Relaxed structures: KAg3F6

In KAg3F6, every K atom was replaced by Rb or Cs. Each began in the structure of KAg3F6, and the atoms and the lattice relaxed within its symmetry.

KAg3F6 (Cmmm), unstable to distortion according to a learned potential, relaxed in SOGGA (VASP):
{"group": "Cmmm", "cell": {"a": 7.83, "b": 11.481, "c": 3.614}, "sites": [["Ag", "2b", 0, 0.5, 0], ["Ag", "4f", 0.25, 0.25, 0.5], ["F", "4j", 0, 0.1749, 0.5], ["F", "8p", 0.1901, 0.3751, 0], ["K", "2a", 0, 0, 0]]}

KAg3F6 (Cmmm), unstable to distortion according to a learned potential, relaxed in LDA (SIESTA):
{"group": "Cmmm", "cell": {"a": 7.709, "b": 11.357, "c": 3.516}, "sites": [["Ag", "2b", 0, 0.5, 0], ["Ag", "4f", 0.25, 0.25, 0.5], ["F", "4j", 0, 0.1721, 0.5], ["F", "8p", 0.1953, 0.3753, 0], ["K", "2a", 0, 0, 0]]}

RbAg3F6 (Cmmm), unstable to distortion according to a learned potential, relaxed in PBEsol (VASP):
{"group": "Cmmm", "cell": {"a": 7.96, "b": 11.631, "c": 3.603}, "sites": [["Ag", "2b", 0, 0.5, 0], ["Ag", "4f", 0.25, 0.25, 0.5], ["F", "4j", 0, 0.185, 0.5], ["F", "8p", 0.1868, 0.375, 0], ["Rb", "2a", 0, 0, 0]]}

RbAg3F6 (Cmmm), unstable to distortion according to a learned potential, relaxed in SOGGA (VASP):
{"group": "Cmmm", "cell": {"a": 7.955, "b": 11.627, "c": 3.596}, "sites": [["Ag", "2b", 0, 0.5, 0], ["Ag", "4f", 0.25, 0.25, 0.5], ["F", "4j", 0, 0.1853, 0.5], ["F", "8p", 0.1867, 0.3751, 0], ["Rb", "2a", 0, 0, 0]]}

RbAg3F6 (Cmmm), unstable to distortion according to a learned potential, relaxed in LDA (SIESTA):
{"group": "Cmmm", "cell": {"a": 7.858, "b": 11.513, "c": 3.492}, "sites": [["Ag", "2b", 0, 0.5, 0], ["Ag", "4f", 0.25, 0.25, 0.5], ["F", "4j", 0, 0.1836, 0.5], ["F", "8p", 0.1907, 0.3751, 0], ["Rb", "2a", 0, 0, 0]]}

CsAg3F6 (Cmmm), unstable to distortion according to a learned potential, relaxed in PBEsol (VASP):
{"group": "Cmmm", "cell": {"a": 8.11, "b": 11.699, "c": 3.635}, "sites": [["Ag", "2b", 0, 0.5, 0], ["Ag", "4f", 0.25, 0.25, 0.5], ["Cs", "2a", 0, 0, 0], ["F", "4j", 0, 0.1971, 0.5], ["F", "8p", 0.1821, 0.3738, 0]]}

CsAg3F6 (Cmmm), unstable to distortion according to a learned potential, relaxed in SOGGA (VASP):
{"group": "Cmmm", "cell": {"a": 8.102, "b": 11.687, "c": 3.628}, "sites": [["Ag", "2b", 0, 0.5, 0], ["Ag", "4f", 0.25, 0.25, 0.5], ["Cs", "2a", 0, 0, 0], ["F", "4j", 0, 0.1973, 0.5], ["F", "8p", 0.1821, 0.374, 0]]}

CsAg3F6 (Cmmm), unstable to distortion according to a learned potential, relaxed in LDA (SIESTA):
{"group": "Cmmm", "cell": {"a": 8.031, "b": 11.497, "c": 3.544}, "sites": [["Ag", "2b", 0, 0.5, 0], ["Ag", "4f", 0.25, 0.25, 0.5], ["Cs", "2a", 0, 0, 0], ["F", "4j", 0, 0.1965, 0.5], ["F", "8p", 0.1855, 0.373, 0]]}

RbAg3F6 (Cmmm), held on the lattice of KAg3F6, relaxed in r2SCAN (VASP):
{"group": "Cmmm", "cell": {"a": 7.869, "b": 11.618, "c": 3.584}, "sites": [["Ag", "2b", 0, 0.5, 0], ["Ag", "4f", 0.25, 0.25, 0.5], ["F", "4j", 0, 0.1836, 0.5], ["F", "8p", 0.1894, 0.3745, 0], ["Rb", "2a", 0, 0, 0]]}

RbAg3F6 (Cmmm), held on the lattice of KAg3F6, relaxed in PBEsol (VASP):
{"group": "Cmmm", "cell": {"a": 7.835, "b": 11.485, "c": 3.619}, "sites": [["Ag", "2b", 0, 0.5, 0], ["Ag", "4f", 0.25, 0.25, 0.5], ["F", "4j", 0, 0.1821, 0.5], ["F", "8p", 0.1884, 0.3734, 0], ["Rb", "2a", 0, 0, 0]]}

RbAg3F6 (Cmmm), held on the lattice of KAg3F6, relaxed in SOGGA (VASP):
{"group": "Cmmm", "cell": {"a": 7.83, "b": 11.482, "c": 3.613}, "sites": [["Ag", "2b", 0, 0.5, 0], ["Ag", "4f", 0.25, 0.25, 0.5], ["F", "4j", 0, 0.1823, 0.5], ["F", "8p", 0.1882, 0.3734, 0], ["Rb", "2a", 0, 0, 0]]}

RbAg3F6 (Cmmm), held on the lattice of KAg3F6, relaxed in LDA (SIESTA):
{"group": "Cmmm", "cell": {"a": 7.709, "b": 11.356, "c": 3.516}, "sites": [["Ag", "2b", 0, 0.5, 0], ["Ag", "4f", 0.25, 0.25, 0.5], ["F", "4j", 0, 0.1799, 0.5], ["F", "8p", 0.1923, 0.3734, 0], ["Rb", "2a", 0, 0, 0]]}
